Relaxed structures: BaPdSi3

In BaPdSi3, every Pd atom was replaced by Rh, Ag or Au. Each began in the structure of BaPdSi3, and the atoms and the lattice relaxed within its symmetry.

BaPdSi3 (I4mm), relaxed in LDA (VASP):
{"group": "I4mm", "cell": {"a": 4.351, "c": 10.008}, "sites": [["Ba", "2a", 0, 0, 0.9977], ["Pd", "2a", 0, 0, 0.6439], ["Si", "2a", 0, 0, 0.3907], ["Si", "4b", 0, 0.5, 0.2534]]}

BaPdSi3 (I4mm), relaxed in mBEEF (VASP):
{"group": "I4mm", "cell": {"a": 4.37, "c": 10.287}, "sites": [["Ba", "2a", 0, 0, 0.9991], ["Pd", "2a", 0, 0, 0.6476], ["Si", "2a", 0, 0, 0.3824], ["Si", "4b", 0, 0.5, 0.2551]]}

BaPdSi3 (I4mm), relaxed in AM05 (SIESTA):
{"group": "I4mm", "cell": {"a": 4.376, "c": 10.11}, "sites": [["Ba", "2a", 0, 0, 0.9991], ["Pd", "2a", 0, 0, 0.6432], ["Si", "2a", 0, 0, 0.388], ["Si", "4b", 0, 0.5, 0.2545]]}

BaRhSi3 (I4mm), relaxed in PBEsol (our DFT code):
{"group": "I4mm", "cell": {"a": 4.324, "c": 10.056}, "sites": [["Ba", "2a", 0, 0, 0.9959], ["Rh", "2a", 0, 0, 0.6454], ["Si", "2a", 0, 0, 0.3968], ["Si", "4b", 0, 0.5, 0.2506]]}

BaRhSi3 (I4mm), relaxed in LDA (VASP):
{"group": "I4mm", "cell": {"a": 4.308, "c": 9.99}, "sites": [["Ba", "2a", 0, 0, 0.9959], ["Rh", "2a", 0, 0, 0.6451], ["Si", "2a", 0, 0, 0.3975], ["Si", "4b", 0, 0.5, 0.2504]]}

BaRhSi3 (I4mm), relaxed in r2SCAN+SOC (our DFT code):
{"group": "I4mm", "cell": {"a": 4.357, "c": 10.213}, "sites": [["Ba", "2a", 0, 0, 0.9969], ["Rh", "2a", 0, 0, 0.6472], ["Si", "2a", 0, 0, 0.3931], ["Si", "4b", 0, 0.5, 0.2511]]}

BaRhSi3 (I4mm), relaxed in mBEEF (VASP):
{"group": "I4mm", "cell": {"a": 4.316, "c": 10.233}, "sites": [["Ba", "2a", 0, 0, 0.9969], ["Rh", "2a", 0, 0, 0.6479], ["Si", "2a", 0, 0, 0.389], ["Si", "4b", 0, 0.5, 0.2527]]}

BaRhSi3 (I4mm), relaxed in HSE06 (our DFT code):
{"group": "I4mm", "cell": {"a": 4.314, "c": 10.236}, "sites": [["Ba", "2a", 0, 0, 0.9948], ["Rh", "2a", 0, 0, 0.6471], ["Si", "2a", 0, 0, 0.3965], ["Si", "4b", 0, 0.5, 0.2505]]}

BaRhSi3 (I4mm), relaxed in HISS+SOC (our DFT code):
{"group": "I4mm", "cell": {"a": 4.292, "c": 10.26}, "sites": [["Ba", "2a", 0, 0, 0.9948], ["Rh", "2a", 0, 0, 0.6477], ["Si", "2a", 0, 0, 0.3951], ["Si", "4b", 0, 0.5, 0.2508]]}

BaRhSi3 (I4mm), relaxed in AM05 (SIESTA):
{"group": "I4mm", "cell": {"a": 4.327, "c": 10.072}, "sites": [["Ba", "2a", 0, 0, 0.9968], ["Rh", "2a", 0, 0, 0.6447], ["Si", "2a", 0, 0, 0.395], ["Si", "4b", 0, 0.5, 0.2514]]}

BaAgSi3 (I4mm), relaxed in LDA (VASP):
{"group": "I4mm", "cell": {"a": 4.429, "c": 10.109}, "sites": [["Ag", "2a", 0, 0, 0.637], ["Ba", "2a", 0, 0, 0.0027], ["Si", "2a", 0, 0, 0.3813], ["Si", "4b", 0, 0.5, 0.2591]]}

BaAgSi3 (I4mm), relaxed in r2SCAN+SOC (our DFT code):
{"group": "I4mm", "cell": {"a": 4.491, "c": 10.409}, "sites": [["Ag", "2a", 0, 0, 0.6374], ["Ba", "2a", 0, 0, 0.0041], ["Si", "2a", 0, 0, 0.3785], ["Si", "4b", 0, 0.5, 0.2596]]}

BaAgSi3 (I4mm), relaxed in mBEEF (VASP):
{"group": "I4mm", "cell": {"a": 4.46, "c": 10.403}, "sites": [["Ag", "2a", 0, 0, 0.6389], ["Ba", "2a", 0, 0, 0.0037], ["Si", "2a", 0, 0, 0.3768], ["Si", "4b", 0, 0.5, 0.26]]}

BaAgSi3 (I4mm), relaxed in HSE06 (our DFT code):
{"group": "I4mm", "cell": {"a": 4.47, "c": 10.443}, "sites": [["Ag", "2a", 0, 0, 0.6353], ["Ba", "2a", 0, 0, 0.0033], ["Si", "2a", 0, 0, 0.3785], ["Si", "4b", 0, 0.5, 0.2611]]}

BaAgSi3 (I4mm), relaxed in AM05 (SIESTA):
{"group": "I4mm", "cell": {"a": 4.452, "c": 10.283}, "sites": [["Ag", "2a", 0, 0, 0.6347], ["Ba", "2a", 0, 0, 0.0039], ["Si", "2a", 0, 0, 0.3799], ["Si", "4b", 0, 0.5, 0.2604]]}

BaAuSi3 (I4mm), relaxed in LDA (VASP):
{"group": "I4mm", "cell": {"a": 4.458, "c": 9.894}, "sites": [["Au", "2a", 0, 0, 0.6407], ["Ba", "2a", 0, 0, 0.0005], ["Si", "2a", 0, 0, 0.3824], ["Si", "4b", 0, 0.5, 0.2578]]}

BaAuSi3 (I4mm), relaxed in mBEEF (VASP):
{"group": "I4mm", "cell": {"a": 4.473, "c": 10.081}, "sites": [["Au", "2a", 0, 0, 0.6435], ["Ba", "2a", 0, 0, 0.0011], ["Si", "2a", 0, 0, 0.3792], ["Si", "4b", 0, 0.5, 0.2578]]}

BaAuSi3 (I4mm), relaxed in AM05 (SIESTA):
{"group": "I4mm", "cell": {"a": 4.483, "c": 10.007}, "sites": [["Au", "2a", 0, 0, 0.6389], ["Ba", "2a", 0, 0, 0.0017], ["Si", "2a", 0, 0, 0.381], ["Si", "4b", 0, 0.5, 0.2588]]}
